Trigonal Ti2Ni3CuGa2 from first principles

Ti2Ni3CuGa2 was derived from Hf2Ni3CuGa2 (P3m1) by replacing Hf by Ti.

The geometry is from r2SCAN (VASP, 500 eV cutoff) under symmetry constraints. Single-point runs followed with r2SCAN-L (VASP). Values from PBEsol (GPAW) and the machine-learned potential PET-OMat-S follow a separate relaxation.

Computing times, on virtual CPUs of a shared Intel Xeon server
Method | k-points | One run
r2SCAN (VASP) | 12×12×5 | not given
r2SCAN (GPAW) | 12×12×5 | 4 min on 8 CPUs
PBEsol (GPAW) | 12×12×5 | 2 min on 6 CPUs
r2SCAN-L (VASP) | 12×12×5 | not given
PET-OMat-S | n/a | under 1 s on 1 CPU
One run is the wall time to compute the 8-atom cell from scratch, at fixed geometry with those k-points, plus any analysis of its bands, orbitals and charges, which differs between methods.

The properties listed below are for a state with no moment on Ni. r2SCAN-L is an orbital-free form of r2SCAN, which takes the density's Laplacian in place of the kinetic energy density. The density of states is a broadened average over interpolated bands, and can be 20% or more from the value at the Fermi level itself.

The crystal is trigonal (P3m1). Its primitive cell in POSCAR format:
Ti2Ni3CuGa2
1.0
0 2.0043 -3.4716
0 2.0043 3.4716
7.6109 0 0
Ni Cu Ga Ti
3 1 2 2
Direct
0 0 0.3301
0 0 0.6609
0.3333 0.6667 0.1529
0.3333 0.6667 0.8297
0.6667 0.3333 0.2451
0.6667 0.3333 0.7209
0 0 0.0025
0.3333 0.6667 0.4868

At 0 K, PET-OMat-S finds no imaginary vibration in a supercell of 32 atoms.

Property | r2SCAN | PBEsol | PET-OMat-S | r2SCAN-L
Formation energy (eV/atom) | −0.468 | −0.474 | −0.439 | n/a
Volume per atom (Å³) | 13.24 | 13.12 | 13.56 | n/a
Bulk modulus (GPa) | n/a | n/a | 146 | n/a
Density of states within 0.4 eV of E_F (states/eV per atom) | 0.53 | 0.60 | n/a | 0.58

It has no band gap in r2SCAN, and the states at the Fermi level are mainly Ti d and Ni d.